Cubic BeGaB from first principles

This crystal was built from BeAlB (F-43m) by replacing Al by Ga.

Structure relaxed by r2SCAN in our DFT code. Also run on that structure: RPA@r2SCAN (VASP). Relaxed separately: PBEsol (our DFT code) and the machine-learned potential SevenNet-l3i5.

Computing times, on virtual CPUs of a shared AMD EPYC server
Method | k-points | One run
r2SCAN (our DFT code) | 12×12×12 | 18 s on 1 CPU
r2SCAN (GPAW) | 12×12×12 | not given
PBEsol (our DFT code) | 12×12×12 | 8.7 s on 1 CPU
r2SCAN+SOC (our DFT code) | 12×12×12 | 28 s on 1 CPU
HSE06 (our DFT code) | 10×10×10 | 44 s on 2 CPUs
HISS (our DFT code) | 10×10×10 | 39 s on 2 CPUs
RPA@r2SCAN (VASP) | n/a | not given
SevenNet-l3i5 | n/a | under 1 s on 1 CPU
One run is the wall time to compute the 3-atom cell from scratch, at fixed geometry with those k-points, plus any analysis of its bands, orbitals and charges, which differs between methods. The RPA's time for a cell covers about twenty starts of its program, on the primitive cell and several k-meshes, which count as one run.

The RPA's numerical error is about 5 meV per atom in a crystal with a clear gap and 15 in one without, or at times three times that, so it doesn't resolve smaller differences. The density of states is a broadened average over interpolated bands, and can be 20% or more from the value at the Fermi level itself.

Formation energy (eV/atom): r2SCAN gives 0.145, PBEsol gives 0.146, RPA@r2SCAN gives 0.124, SevenNet-l3i5 gives 0.061
Volume per atom (Å³): r2SCAN gives 10.27, PBEsol gives 10.18, SevenNet-l3i5 gives 10.26
Bulk modulus (GPa): PBEsol gives 146, SevenNet-l3i5 gives 204
Density of states at E_F (states/eV per atom): r2SCAN gives 0.03, PBEsol gives 0.05
Shear modulus (GPa): PBEsol gives 108, SevenNet-l3i5 gives 29
Debye temperature from elasticity (K): PBEsol gives 714, SevenNet-l3i5 gives 382
Highest phonon at Γ (cm⁻¹): PBEsol gives 460, SevenNet-l3i5 gives 471

It has no band gap in r2SCAN. VdW-DF2 in the program VASP disagrees on the formation energy, giving 0.348 eV/atom. The hybrid HISS in our DFT code disagrees on the shear modulus, giving 137 GPa.

At 0 K, PBEsol finds no imaginary vibration in a supercell of 375 atoms. In r2SCAN it is unstable against its elements.

The crystal is cubic (F-43m). Its primitive cell in extended XYZ format, in Å:
3
Lattice="0 2.4882 2.4882 2.4882 0 2.4882 2.4882 2.4882 0" pbc="T T T"
Be 0 0 0
B 3.732 3.732 3.732
Ga 2.488 2.488 2.488